Relaxed structures: KBiF6

In KBiF6, every Bi atom was replaced by Nb, Sb or Ta. Each began in the structure of KBiF6, and the atoms and the lattice relaxed within its symmetry.

KBiF6 (P42/mcm), relaxed in PBE (CP2K):
{"group": "P4_2/mcm", "cell": {"a": 5.542, "c": 10.081}, "sites": [["Bi", "2a", 0, 0, 0], ["F", "4j", 0.2647, 0.2647, 0.5], ["F", "8o", 0.1886, 0.1886, 0.1429], ["K", "2d", 0.5, 0.5, 0.25]]}

KNbF6 (P42/mcm), relaxed in PBEsol (VASP):
{"group": "P4_2/mcm", "cell": {"a": 5.261, "c": 9.754}, "sites": [["F", "4j", 0.2568, 0.2568, 0.5], ["F", "8o", 0.182, 0.182, 0.1369], ["K", "2d", 0.5, 0.5, 0.25], ["Nb", "2a", 0, 0, 0]]}

KSbF6 (P42/mcm), relaxed in PBEsol (VASP):
{"group": "P4_2/mcm", "cell": {"a": 5.246, "c": 9.818}, "sites": [["F", "4j", 0.2578, 0.2578, 0.5], ["F", "8o", 0.1827, 0.1827, 0.1364], ["K", "2d", 0.5, 0.5, 0.25], ["Sb", "2a", 0, 0, 0]]}

KSbF6 (P42/mcm), relaxed in PBE (CP2K):
{"group": "P4_2/mcm", "cell": {"a": 5.383, "c": 10.176}, "sites": [["F", "4j", 0.2577, 0.2577, 0.5], ["F", "8o", 0.1827, 0.1827, 0.1349], ["K", "2d", 0.5, 0.5, 0.25], ["Sb", "2a", 0, 0, 0]]}

KTaF6 (P42/mcm), relaxed in PBEsol (VASP):
{"group": "P4_2/mcm", "cell": {"a": 5.273, "c": 9.76}, "sites": [["F", "4j", 0.2574, 0.2574, 0.5], ["F", "8o", 0.1825, 0.1825, 0.1374], ["K", "2d", 0.5, 0.5, 0.25], ["Ta", "2a", 0, 0, 0]]}

KTaF6 (P42/mcm), relaxed in PBE (CP2K):
{"group": "P4_2/mcm", "cell": {"a": 5.334, "c": 10.01}, "sites": [["F", "4j", 0.2534, 0.2534, 0.5], ["F", "8o", 0.1795, 0.1795, 0.1338], ["K", "2d", 0.5, 0.5, 0.25], ["Ta", "2a", 0, 0, 0]]}

KTaF6 (P42/mcm), held on the lattice of KBiF6, relaxed in PBEsol (VASP):
{"group": "P4_2/mcm", "cell": {"a": 5.406, "c": 9.767}, "sites": [["F", "4j", 0.2512, 0.2512, 0.5], ["F", "8o", 0.1792, 0.1792, 0.1368], ["K", "2d", 0.5, 0.5, 0.25], ["Ta", "2a", 0, 0, 0]]}

KTaF6 (P42/mcm), held on the lattice of KBiF6, relaxed in PBE (CP2K):
{"group": "P4_2/mcm", "cell": {"a": 5.542, "c": 10.081}, "sites": [["F", "4j", 0.2441, 0.2441, 0.5], ["F", "8o", 0.1742, 0.1742, 0.1324], ["K", "2d", 0.5, 0.5, 0.25], ["Ta", "2a", 0, 0, 0]]}
